Relaxed structures: La4Sb3

One point defect at a time was put into La4Sb3: Sb vacancy; La vacancy; La interstitial. The perfect cell has 28 atoms. Its lattice was held, and the atoms relaxed.

La4Sb3 (I-43d), relaxed in PBE (VASP):
{"group": "I-43d", "cell": {"a": 9.711}, "sites": [["La", "16c", 0.0707, 0.4293, 0.5707], ["Sb", "12b", 0, 0.25, 0.875]]}

A neutral Sb vacancy in La4Sb3 (I-43d), 28-atom cell, relaxed in PBE (VASP):
{"group": "P-4", "cell": {"a": 9.711, "c": 9.711}, "sites": [["La", "4h", 0.0684, 0.6787, 0.0555], ["La", "4h", 0.0722, 0.8187, 0.6962], ["La", "4h", 0.1775, 0.4304, 0.4506], ["La", "4h", 0.3173, 0.4232, 0.8108], ["Sb", "1a", 0, 0, 0], ["Sb", "2g", 0, 0.5, 0.7515], ["Sb", "4h", 0.1256, 0.7498, 0.3753], ["Sb", "4h", 0.2532, 0.3768, 0.1302]]}

A neutral La vacancy in La4Sb3 (I-43d), 28-atom cell, relaxed in PBE (VASP):
{"group": "R3", "cell": {"a": 13.733, "c": 16.82}, "sites": [["La", "3a", 0, 0, 0.1753], ["La", "3a", 0, 0, 0.4281], ["La", "3a", 0, 0, 0.6815], ["La", "9b", 0.0444, 0.4538, 0.7741], ["La", "9b", 0.0473, 0.4509, 0.2727], ["La", "9b", 0.0484, 0.5984, 0.0207], ["La", "9b", 0.0668, 0.8053, 0.8634], ["Sb", "9b", 0.1622, 0.4501, 0.452], ["Sb", "9b", 0.1642, 0.7045, 0.2075], ["Sb", "9b", 0.1647, 0.7148, 0.7157], ["Sb", "9b", 0.1668, 0.4571, 0.9557]]}

A neutral La interstitial in La4Sb3 (I-43d), 28-atom cell, relaxed in PBE (VASP):
{"group": "P-4", "cell": {"a": 9.711, "c": 9.711}, "sites": [["La", "1b", 0, 0, 0.5], ["La", "4h", 0.0695, 0.6788, 0.0558], ["La", "4h", 0.0763, 0.8065, 0.7245], ["La", "4h", 0.1775, 0.4178, 0.4456], ["La", "4h", 0.3214, 0.432, 0.8037], ["Sb", "1a", 0, 0, 0], ["Sb", "1d", 0.5, 0.5, 0.5], ["Sb", "2g", 0, 0.5, 0.7554], ["Sb", "4h", 0.1346, 0.7389, 0.3737], ["Sb", "4h", 0.2511, 0.3795, 0.1226]]}
